Relaxed structures: MgVO3

The amount of Au in MgVO3 was varied, by putting it in place of one V atom in cells of 30 and 20 atoms. In each cell the atoms and the lattice relaxed.

Au substituting for V in MgVO3 (Cmcm), 16.7% Au, spin-polarized, relaxed in HSE06:
30
Lattice="-5.0918 0.3341 5.1562 2.8229 -4.9828 5.1008 2.47 5.1192 5.4135" pbc="T T T"
O -1.323 0.089 1.408
Mg 0.167 0.786 2.759
O -3.739 0.239 3.818
O -1.375 0.076 3.971
O 1.415 0.07 4.145
O 0.363 -2.612 4.957
V 2.558 0.732 5.316
V -2.505 1.063 5.285
Mg 2.46 4.316 5.425
O 2.298 2.339 5.528
Mg -0.336 -0.985 5.813
O -3.829 0.615 6.288
O -1.202 0.818 6.353
O 1.351 -0.058 6.699
O -1.557 -2.121 6.958
Mg 0.077 1.081 7.897
O 2.734 -2.279 8.039
V 2.64 -0.646 7.995
O -0.001 3.049 8.073
V -0.064 4.648 8.061
Au -2.645 -1.06 8.215
O 1.46 0.255 9.225
O 3.947 0.11 9.256
O -1.135 0.903 9.486
O 0.189 -2.314 10.15
Mg 0.061 -0.387 10.522
V 2.741 0.899 10.5
O 1.517 0.155 11.835
O -1.292 0.388 11.838
Mg 0.213 1.302 13.007

Au substituting for V in MgVO3 (Cmcm), 16.7% Au, spin-polarized, relaxed in PBEsol:
30
Lattice="-5.0844 0.349 5.1351 2.8366 -4.9655 5.0819 2.4841 5.1326 5.4227" pbc="T T T"
Mg 0.153 0.778 2.759
O -3.739 0.288 3.822
O -1.359 0.083 3.972
O 1.382 0.02 4.17
O 0.363 -2.642 4.953
V 2.554 0.734 5.325
V -2.494 1.078 5.261
O 2.268 2.356 5.52
Mg 2.513 4.327 5.452
Mg -0.319 -0.916 5.686
O -3.79 0.607 6.318
O -1.153 0.855 6.325
O 1.54 -4.841 6.427
O 1.387 -0.073 6.719
O -1.541 -2.035 6.905
Mg 0.077 1.091 7.869
O 2.788 -2.238 8.033
V 2.672 -0.6 8.011
V -0.054 4.652 8.04
O 0.038 3.03 8.064
Au -2.631 -1.019 8.184
O 1.486 0.267 9.224
O 3.97 0.135 9.251
O -1.126 0.909 9.466
O 0.188 -2.263 10.09
Mg 0.054 -0.373 10.516
V 2.77 0.873 10.508
O 1.509 0.221 11.781
O -1.27 0.447 11.848
Mg 0.28 1.388 12.999

Au substituting for V in MgVO3 (Cmcm), 16.7% Au, spin-polarized, relaxed in r2SCAN:
30
Lattice="-5.0752 0.3556 5.1337 2.8471 -4.9555 5.0889 2.4869 5.1242 5.4356" pbc="T T T"
O -1.289 0.104 1.388
Mg 0.176 0.772 2.769
O -1.359 0.075 3.976
O 1.387 0.024 4.175
O 0.405 -2.602 4.95
V 2.559 0.732 5.331
V -2.478 1.095 5.267
O 2.292 2.359 5.525
Mg 2.503 4.325 5.453
Mg -0.294 -0.913 5.715
O -3.786 0.62 6.3
O -1.147 0.875 6.336
O 1.38 -0.061 6.718
O -1.529 -2.058 6.881
Mg 0.106 1.098 7.885
V 2.68 -0.62 8.018
O 2.79 -2.265 8.063
O 0.021 3.048 8.096
V -0.049 4.664 8.056
Au -2.631 -1.048 8.173
O -0.884 -4.658 8.896
O 1.507 0.307 9.239
O 3.983 0.137 9.28
O -1.126 0.888 9.449
O 0.213 -2.241 10.098
Mg 0.083 -0.342 10.518
V 2.786 0.909 10.537
O 1.526 0.198 11.827
O -1.249 0.454 11.84
Mg 0.262 1.378 13.01

Au substituting for V in MgVO3 (Cmcm), 25% Au, spin-polarized, relaxed in HSE06:
20
Lattice="5.3217 -0.398 0.0014 2.2761 4.7698 0.0037 0.0026 0.0062 10.6284" pbc="T T T"
Mg 1.96 3.529 1.07
O 4.006 0.117 1.306
O 3.605 4.632 1.327
Au 2.682 -0.133 2.744
Mg 5.515 0.775 2.742
O 1.307 2.725 2.74
O 4.007 0.114 4.183
O 3.607 4.628 4.17
Mg 1.961 3.523 4.409
V 2.546 0.468 5.575
O 2.402 2.085 5.642
O 6.008 4.397 6.809
O 3.606 4.537 6.846
Mg 5.233 0.189 8.061
O 4.84 2.193 8.063
V 4.792 3.825 8.064
O 6.008 4.395 9.321
O 3.607 4.539 9.282
V 2.548 0.475 10.543
O 2.405 2.091 10.47

Au substituting for V in MgVO3 (Cmcm), 25% Au, spin-polarized, relaxed in PBEsol:
20
Lattice="5.3281 -0.3858 0.0012 2.2902 4.7768 0.0048 0.0025 0.0087 10.5055" pbc="T T T"
Mg 1.966 3.553 1.007
O 4.032 0.166 1.271
O 3.629 4.653 1.286
Au 2.695 -0.097 2.713
Mg 5.52 0.826 2.708
O 1.327 2.761 2.707
O 4.033 0.159 4.154
O 3.632 4.649 4.15
Mg 1.968 3.546 4.405
V 2.544 0.455 5.551
O 2.429 2.088 5.629
O 6.041 4.392 6.698
O 3.587 4.547 6.735
Mg 5.224 0.184 7.968
O 4.832 2.143 7.972
V 4.793 3.793 7.973
O 3.588 4.55 9.21
O 6.042 4.388 9.25
O 2.43 2.096 10.296
V 2.546 0.464 10.382

Au substituting for V in MgVO3 (Cmcm), 25% Au, spin-polarized, relaxed in r2SCAN:
20
Lattice="5.3277 -0.393 -0.0009 2.282 4.7547 0.0019 -0.002 0.0043 10.5579" pbc="T T T"
Mg 1.959 3.543 1.026
O 4.032 0.169 1.282
O 3.612 4.638 1.299
Au 2.693 -0.096 2.724
Mg 5.524 0.81 2.722
O 1.327 2.752 2.722
O 4.031 0.166 4.168
O 3.611 4.638 4.153
Mg 1.959 3.54 4.418
V 2.548 0.472 5.559
O 2.402 2.099 5.657
O 6.024 4.326 6.742
O 3.594 4.491 6.784
Mg 5.226 0.143 8.004
O 4.815 2.113 8.007
V 4.787 3.763 8.007
O 3.594 4.493 9.229
O 6.026 4.324 9.275
O 2.402 2.103 10.349
V 2.548 0.476 10.448
